Relaxed structures: Ga3AlO6

Biaxial strain was applied to Ga3AlO6 in the (0001) plane. Positive strain is tensile. The atoms and the rest of the lattice relaxed, so that the only stress is the imposed one.

Ga3AlO6 (R3), -3% biaxial strain in the (0001) plane, relaxed in PBE (VASP):
{"group": "R3", "cell": {"a": 4.851, "c": 13.779}, "sites": [["Al", "3a", 0, 0, 0.6512], ["Ga", "3a", 0, 0, 0.1462], ["Ga", "3a", 0, 0, 0.3531], ["Ga", "3a", 0, 0, 0.8574], ["O", "9b", 0.0047, 0.7034, 0.747], ["O", "9b", 0.0141, 0.3634, 0.917]]}
